ZrCuGa (P-6m2)

The starting structure is a calculated one from the Alexandria database (agm002146500).

How was it computed?
Structure relaxed by r2SCAN in our DFT code. Relaxed separately: the hybrid HSE06 (our DFT code).

Computing times, on virtual CPUs of a shared AMD EPYC server
Method | k-points | One run
r2SCAN (our DFT code) | 10×10×6 | 54 s on 1 CPU
SCAN (GPAW) | 10×10×6 | not given
HSE06 (our DFT code) | 8×8×5 | 51 s on 4 CPUs
One run is the wall time to compute the 6-atom cell from scratch, at fixed geometry with those k-points, plus any analysis of its bands, orbitals and charges, which differs between methods.

The plasma energy is the unscreened one, from the bands' slopes on the Fermi surface, which was sampled on a fine grid of its own, and not on the k-mesh. It is not the plasmon's energy, which is shifted by transitions between bands. Among metals that have been measured, Drude fits to optical data mostly come within 10% of such values for simple and noble metals. They are up to about 40% lower for transition metals and their compounds, and lower still for strongly correlated ones. The mean over directions is a root mean square, and can be far from the value in any one direction: here the values in the basal plane and along c differ by a factor of up to 1.5. The resistivity is only the part that phonons cause in a perfect, ordered crystal, by the Boltzmann equation with harmonic phonons and no thermal expansion. In tests, half of 74 compounds measured 1.1 to 2 times r2SCAN's value, or 1.2 to 2.1 times PBEsol's, in part from their defects. A quarter measured more, carbides often several times as much, and a few about a third less than was computed. The mean over directions is the inverse of the mean conductivity, and is near a polycrystal's value. HSE06 tends to make a metal's bands too wide and its moments too large, so a GGA is often nearer to measurement.

What does the calculation predict?
Method | Formation energy (eV/atom) | Volume per atom (Å³) | Resistivity from phonons at 300 K (mean over directions), in μΩ cm | Drude plasma energy (mean over directions), in eV
r2SCAN | −0.517 | 16.50 | 30.2 | 2.51
HSE06 | −0.501 | 16.65 | n/a | n/a

It has no band gap in r2SCAN. It has none in HSE06 either. TM in the program VASP has no result, as its relaxation didn't settle in 14 steps.

What has been measured?
A sample of this composition has been made, with a cell that fits P63/mmc (Kripyakevich et al., 1967).

What is known of its stability?
At 0 K, r2SCAN finds no imaginary vibration in a supercell of 192 atoms. The machine-learned potential SevenNet-0 relaxes the crystal into a higher symmetry, or very nearly so.

Where are the atoms?
The crystal is hexagonal (P-6m2). Its primitive cell in extended XYZ format, in Å:
6
Lattice="4.1634 0 0 -2.0817 3.6056 0 0 0 6.597" pbc="T T T"
Cu 0 2.404 1.363
Cu 0 2.404 5.234
Ga 2.082 1.202 1.784
Ga 2.082 1.202 4.813
Zr 0 0 0
Zr 0 0 3.299